Computed properties of Co5AgNi4 (P3m1)

Co5AgNi4 was built from Co5PdNi4 (P3m1; itself made from Co by substitution) by replacing Pd by Ag.

How was it computed?
Structure relaxed by PBEsol in the program VASP. Also run on that structure: r2SCAN+rVV10 (VASP). Relaxed separately: the machine-learned potential PET-OMat-S.

Computing times, on virtual CPUs of a shared server
Method | k-points | One run
PBEsol (VASP) | 16×16×2 | 3.5 min on 12 CPUs
r2SCAN+rVV10 (VASP) | 16×16×2 | 30 min on 12 CPUs
PET-OMat-S | n/a | under 1 s on 1 CPU
One run is the wall time to compute the 10-atom cell from scratch, at fixed geometry with those k-points, plus any analysis of its bands, orbitals and charges, which differs between methods.

The density of states is a broadened average over interpolated bands, and can be 20% or more from the value at the Fermi level itself. The spins were started parallel, and another order may lie lower.

Where are the atoms?
The crystal is trigonal, P3m1 (No. 156), with a = 2.510 Å, c = 20.296 Å. Its sites are Co 1c (2/3, 1/3, 0.1568), 1c (2/3, 1/3, 0.3512), 1b (1/3, 2/3, 0.4457), 1b (1/3, 2/3, 0.6401), 1c (2/3, 1/3, 0.9646); Ni 1b (1/3, 2/3, 0.0600), 1b (1/3, 2/3, 0.2538), 1c (2/3, 1/3, 0.5433), 1c (2/3, 1/3, 0.7353); Ag 1b (1/3, 2/3, 0.8494).

What does the calculation predict?
Property | PBEsol | PET-OMat-S | r2SCAN+rVV10
Formation energy (eV/atom) | 0.116 | 0.110 | n/a
Spin moment per atom (μB) | 1.09 | n/a | 1.20
Volume per atom (Å³) | 11.08 | 11.57 | n/a
Bulk modulus (GPa) | n/a | 179 | n/a
Density of states at E_F (states/eV per atom) | 1.04 | n/a | 0.89

It has no band gap in PBEsol, and the states at the Fermi level are mainly Co d and Ni d.

What is known of its stability?
At 0 K, PET-OMat-S finds no imaginary vibration at the zone centre. In PBEsol it is unstable against its elements.